Crystal record: YTiO3 (Pm-3m)

The starting structure is that of LaTiO3 (Pm-3m), with La replaced by Y.

We optimised the atoms and lattice with plane-wave PBEsol in VASP, keeping the symmetry. For comparison we relaxed it with the machine-learned potential PET-OMat-S.

Computing times, on virtual CPUs of a shared server
Method | k-points | One run
PBEsol (VASP) | 10×10×10 | 37 s on 1 CPU
r2SCAN (VASP) | 10×10×10 | 2.1 min on 1 CPU
PET-OMat-S | n/a | under 1 s on 1 CPU
One run is the wall time to compute the 5-atom cell from scratch, at fixed geometry with those k-points, plus any analysis of its bands, orbitals and charges, which differs between methods.

A machine-learned potential finds that this structure, once disturbed, distorts and gains at least 267 meV per atom. The density of states is a broadened average over interpolated bands, and can be 20% or more from the value at the Fermi level itself.

The crystal is cubic (Pm-3m). Its primitive cell in POSCAR format:
YTiO3
1.0
3.8417 0 0
0 3.8417 0
0 0 3.8417
O Ti Y
3 1 1
Direct
0 0.5 0.5
0.5 0 0.5
0.5 0.5 0
0.5 0.5 0.5
0 0 0

At 0 K, PET-OMat-S finds it unstable, with imaginary vibration at the zone centre (down to 136i cm⁻¹).

Property | PBEsol | PET-OMat-S
Formation energy (eV/atom) | −3.115 | n/a
Volume per atom (Å³) | 11.34 | 11.81
Bulk modulus (GPa) | 205 | 179
Density of states at E_F (states/eV per atom) | 0.37 | n/a
Shear modulus (GPa) | 64 | 45

It has no band gap in PBEsol, and the states at the Fermi level are mainly Ti d and Y d.

A sample of this composition has been made, with a cell that fits Pnma (Voufack et al., 2019).